Relaxed structures: CeRh2Sn2

Films of CeRh2Sn2 with (100) faces were cut to different thicknesses. Each has the bulk's composition, and bare surfaces. The in-plane lattice was held at the bulk's, and all atoms relaxed.

CeRh2Sn2 (P4/nmm), spin-polarized, relaxed in PBEsol:
{"group": "P4/nmm", "origin": 2, "cell": {"a": 4.398, "c": 10.736}, "sites": [["Ce", "2c", 0.25, 0.25, 0.7505], ["Rh", "2a", 0.25, 0.75, 0], ["Rh", "2c", 0.25, 0.25, 0.3664], ["Sn", "2b", 0.25, 0.75, 0.5], ["Sn", "2c", 0.25, 0.25, 0.13]]}

The (100) surface of CeRh2Sn2 (P4/nmm), 4.4 Å film, spin-polarized, relaxed in PBEsol:
10
Lattice="4.3981 0 0 0 10.7353 0 0 0 15.2019" pbc="T T F"
Sn 2.199 9.552 5.94
Rh 0 0.243 6.71
Sn 0 5.926 6.73
Ce 2.199 1.989 6.77
Rh 2.199 7.379 7.534
Rh 0 3.356 7.668
Ce 0 8.746 8.432
Sn 2.199 4.809 8.472
Rh 2.199 10.492 8.492
Sn 0 1.183 9.262

The (100) surface of CeRh2Sn2 (P4/nmm), 6.6 Å film, spin-polarized, relaxed in PBEsol:
15
Lattice="4.3981 0 0 0 10.7353 0 0 0 17.4038" pbc="T T F"
Sn 0 5.346 6.266
Sn 2.199 9.286 6.284
Rh 2.199 6.715 6.424
Ce 2.199 2.881 6.901
Rh 0 10.369 6.906
Rh 2.199 0.016 8.702
Sn 0 1.424 8.702
Rh 0 3.986 8.702
Sn 2.199 5.592 8.702
Ce 0 8.373 8.702
Ce 2.199 2.881 10.503
Rh 0 10.369 10.498
Rh 2.199 6.715 10.98
Sn 0 5.346 11.138
Sn 2.199 9.286 11.12

The (100) surface of CeRh2Sn2 (P4/nmm), 8.8 Å film, spin-polarized, relaxed in PBEsol:
20
Lattice="4.3981 0 0 0 10.7353 0 0 0 19.6057" pbc="T T F"
Sn 2.199 10.314 6.042
Sn 0 5.911 6.245
Rh 2.199 7.59 6.574
Rh 0 0.678 6.952
Ce 2.199 2.772 7.103
Ce 0 8.819 7.883
Rh 0 4.276 8.378
Sn 2.199 5.876 8.624
Rh 2.199 0.367 8.782
Sn 0 1.792 9.318
Sn 2.199 8.943 10.288
Rh 0 10.369 10.823
Sn 0 4.859 10.982
Rh 2.199 6.459 11.228
Ce 2.199 1.917 11.723
Ce 0 7.964 12.503
Rh 2.199 10.057 12.653
Rh 0 3.145 13.031
Sn 2.199 4.824 13.36
Sn 0 0.421 13.564
